Relaxed structures: Sr3HfMn2O9

In Sr3HfMn2O9, every Sr atom was replaced by Ca, Ba or Pb. Each began in the structure of Sr3HfMn2O9, and the atoms and the lattice relaxed within its symmetry.

Sr3HfMn2O9 (P-3m1), spin-polarized, relaxed in PBEsol (VASP):
{"group": "P-3m1", "cell": {"a": 5.469, "c": 6.73}, "sites": [["Hf", "1b", 0, 0, 0.5], ["Mn", "2d", "1/3", "2/3", 0.8409], ["O", "3e", 0, 0.5, 0], ["O", "6i", 0.1737, 0.3473, 0.6772], ["Sr", "1a", 0, 0, 0], ["Sr", "2d", "1/3", "2/3", 0.3194]]}

Sr3HfMn2O9 (P-3m1), spin-polarized, relaxed in r2SCAN (VASP):
{"group": "P-3m1", "cell": {"a": 5.498, "c": 6.764}, "sites": [["Hf", "1b", 0, 0, 0.5], ["Mn", "2d", "1/3", "2/3", 0.839], ["O", "3e", 0, 0.5, 0], ["O", "6i", 0.1733, 0.3466, 0.6766], ["Sr", "1a", 0, 0, 0], ["Sr", "2d", "1/3", "2/3", 0.3186]]}

Ca3HfMn2O9 (P-3m1), spin-polarized, unstable to distortion according to a learned potential, relaxed in PBEsol (VASP):
{"group": "P-3m1", "cell": {"a": 5.374, "c": 6.714}, "sites": [["Ca", "1a", 0, 0, 0], ["Ca", "2d", "1/3", "2/3", 0.2944], ["Hf", "1b", 0, 0, 0.5], ["Mn", "2d", "1/3", "2/3", 0.8389], ["O", "3e", 0, 0.5, 0], ["O", "6i", 0.1723, 0.3445, 0.6815]]}

Ca3HfMn2O9 (started in P-3m1), spin-polarized, unstable to distortion according to a learned potential, relaxed in r2SCAN (VASP):
{"group": "P3m1", "cell": {"a": 5.401, "c": 6.728}, "sites": [["Ca", "1a", 0, 0, 0.9999], ["Ca", "1b", "1/3", "2/3", 0.2971], ["Ca", "1c", "2/3", "1/3", 0.7028], ["Hf", "1a", 0, 0, 0.5], ["Mn", "1b", "1/3", "2/3", 0.8376], ["Mn", "1c", "2/3", "1/3", 0.1624], ["O", "3d", 0, 0.5, 0], ["O", "3d", 0.1721, 0.3442, 0.6805], ["O", "3d", 0.3443, 0.1721, 0.3195]]}

Ba3HfMn2O9 (started in P3m1), spin-polarized, relaxed in PBEsol (VASP):
{"group": "P-3m1", "cell": {"a": 5.584, "c": 6.854}, "sites": [["Ba", "1a", 0, 0, 0], ["Ba", "2d", "1/3", "2/3", 0.3232], ["Hf", "1b", 0, 0, 0.5], ["Mn", "2d", "1/3", "2/3", 0.8387], ["O", "3e", 0, 0.5, 0], ["O", "6i", 0.1737, 0.3474, 0.6755]]}

Ba3HfMn2O9 (P3m1), spin-polarized, relaxed in r2SCAN (VASP):
{"group": "P3m1", "cell": {"a": 5.626, "c": 6.905}, "sites": [["Ba", "1a", 0, 0, 0], ["Ba", "1b", "1/3", "2/3", 0.3226], ["Ba", "1c", "2/3", "1/3", 0.6773], ["Hf", "1a", 0, 0, 0.5], ["Mn", "1b", "1/3", "2/3", 0.8367], ["Mn", "1c", "2/3", "1/3", 0.1632], ["O", "3d", 0, 0.5, 0], ["O", "3d", 0.1733, 0.3466, 0.6747], ["O", "3d", 0.3466, 0.1733, 0.3253]]}

Pb3HfMn2O9 (started in P-3m1), spin-polarized, relaxed in PBEsol (VASP):
{"group": "P3m1", "cell": {"a": 5.505, "c": 6.795}, "sites": [["Hf", "1a", 0, 0, 0.5], ["Mn", "1b", "1/3", "2/3", 0.8354], ["Mn", "1c", "2/3", "1/3", 0.1646], ["O", "3d", 0, 0.5, 0], ["O", "3d", 0.1735, 0.3469, 0.6788], ["O", "3d", 0.347, 0.1735, 0.3212], ["Pb", "1a", 0, 0, 0.9999], ["Pb", "1b", "1/3", "2/3", 0.3062], ["Pb", "1c", "2/3", "1/3", 0.6936]]}

Pb3HfMn2O9 (P-3m1), spin-polarized, relaxed in r2SCAN (VASP):
{"group": "P-3m1", "cell": {"a": 5.536, "c": 6.838}, "sites": [["Hf", "1b", 0, 0, 0.5], ["Mn", "2d", "1/3", "2/3", 0.8327], ["O", "3e", 0, 0.5, 0], ["O", "6i", 0.1728, 0.3456, 0.6786], ["Pb", "1a", 0, 0, 0], ["Pb", "2d", "1/3", "2/3", 0.3023]]}

Ca3HfMn2O9 (P-3m1), held on the lattice of Sr3HfMn2O9, spin-polarized, relaxed in HSE06 (VASP):
{"group": "P-3m1", "cell": {"a": 5.487, "c": 6.755}, "sites": [["Ca", "1a", 0, 0, 0], ["Ca", "2d", "1/3", "2/3", 0.2891], ["Hf", "1b", 0, 0, 0.5], ["Mn", "2d", "1/3", "2/3", 0.8343], ["O", "3e", 0, 0.5, 0], ["O", "6i", 0.1719, 0.3437, 0.6807]]}

Ca3HfMn2O9 (P-3m1), held on the lattice of Sr3HfMn2O9, spin-polarized, relaxed in PBEsol (VASP):
{"group": "P-3m1", "cell": {"a": 5.469, "c": 6.73}, "sites": [["Ca", "1a", 0, 0, 0], ["Ca", "2d", "1/3", "2/3", 0.2898], ["Hf", "1b", 0, 0, 0.5], ["Mn", "2d", "1/3", "2/3", 0.8366], ["O", "3e", 0, 0.5, 0], ["O", "6i", 0.1719, 0.3438, 0.6814]]}

Ca3HfMn2O9 (P-3m1), held on the lattice of Sr3HfMn2O9, spin-polarized, relaxed in r2SCAN (VASP):
{"group": "P-3m1", "cell": {"a": 5.498, "c": 6.764}, "sites": [["Ca", "1a", 0, 0, 0], ["Ca", "2d", "1/3", "2/3", 0.2918], ["Hf", "1b", 0, 0, 0.5], ["Mn", "2d", "1/3", "2/3", 0.8352], ["O", "3e", 0, 0.5, 0], ["O", "6i", 0.1717, 0.3434, 0.6805]]}
